Relaxed structures: In2GaAl2P5

Biaxial strain was applied to In2GaAl2P5 in the (100) plane. Positive strain is tensile. Indices refer to the conventional cell of the ordered crystal (Cm). The atoms and the rest of the lattice relaxed, so that the only stress is the imposed one.

In2GaAl2P5 (Cm), +0.75% biaxial strain in the (100) plane, relaxed in PBEsol (VASP):
{"group": "Cm", "cell": {"a": 13.173, "b": 4.002, "c": 9.82, "beta": 119.96}, "sites": [["Al", "2a", 0.1932, 0, 0.7884], ["Al", "2a", 0.3988, 0, 0.5998], ["Ga", "2a", 0.1061, 0.5, 0.4118], ["In", "2a", 0.3036, 0.5, 0.2038], ["In", "2a", 0.4969, 0.5, 0.9984], ["P", "2a", 0.0157, 0, 0.2694], ["P", "2a", 0.0958, 0.5, 0.6481], ["P", "2a", 0.2008, 0, 0.0343], ["P", "2a", 0.302, 0.5, 0.4626], ["P", "2a", 0.3871, 0, 0.8334]]}

In2GaAl2P5 (Cm), +1.5% biaxial strain in the (100) plane, relaxed in PBEsol (VASP):
{"group": "Cm", "cell": {"a": 13.171, "b": 4.032, "c": 9.893, "beta": 120.45}, "sites": [["Al", "2a", 0.193, 0, 0.7885], ["Al", "2a", 0.3987, 0, 0.6], ["Ga", "2a", 0.1059, 0.5, 0.4119], ["In", "2a", 0.3031, 0.5, 0.2038], ["In", "2a", 0.4965, 0.5, 0.9985], ["P", "2a", 0.0158, 0, 0.2694], ["P", "2a", 0.0962, 0.5, 0.648], ["P", "2a", 0.201, 0, 0.0341], ["P", "2a", 0.3024, 0.5, 0.4626], ["P", "2a", 0.3874, 0, 0.8332]]}

In2GaAl2P5 (Cm), +2.25% biaxial strain in the (100) plane, relaxed in PBEsol (VASP):
{"group": "Cm", "cell": {"a": 13.17, "b": 4.062, "c": 9.967, "beta": 120.93}, "sites": [["Al", "2a", 0.1015, 0.5, 0.3999], ["Al", "2a", 0.3071, 0.5, 0.2113], ["Ga", "2a", 0.3943, 0, 0.588], ["In", "2a", 0.0039, 0, 0.0015], ["In", "2a", 0.1975, 0, 0.7963], ["P", "2a", 0.1123, 0.5, 0.1669], ["P", "2a", 0.1972, 0, 0.5374], ["P", "2a", 0.2988, 0.5, 0.966], ["P", "2a", 0.4035, 0, 0.352], ["P", "2a", 0.484, 0.5, 0.7307]]}

In2GaAl2P5 (Cm), +2.25% biaxial strain in the (100) plane, other dimensions held, relaxed in PBEsol (VASP):
{"group": "Cm", "cell": {"a": 13.25, "b": 4.062, "c": 9.966, "beta": 120.01}, "sites": [["Al", "2a", 0.1015, 0.5, 0.4001], ["Al", "2a", 0.3068, 0.5, 0.2112], ["Ga", "2a", 0.3942, 0, 0.5882], ["In", "2a", 0.0035, 0, 0.002], ["In", "2a", 0.197, 0, 0.7966], ["P", "2a", 0.1124, 0.5, 0.1664], ["P", "2a", 0.1976, 0, 0.5375], ["P", "2a", 0.2989, 0.5, 0.9655], ["P", "2a", 0.4037, 0, 0.3516], ["P", "2a", 0.4844, 0.5, 0.7309]]}
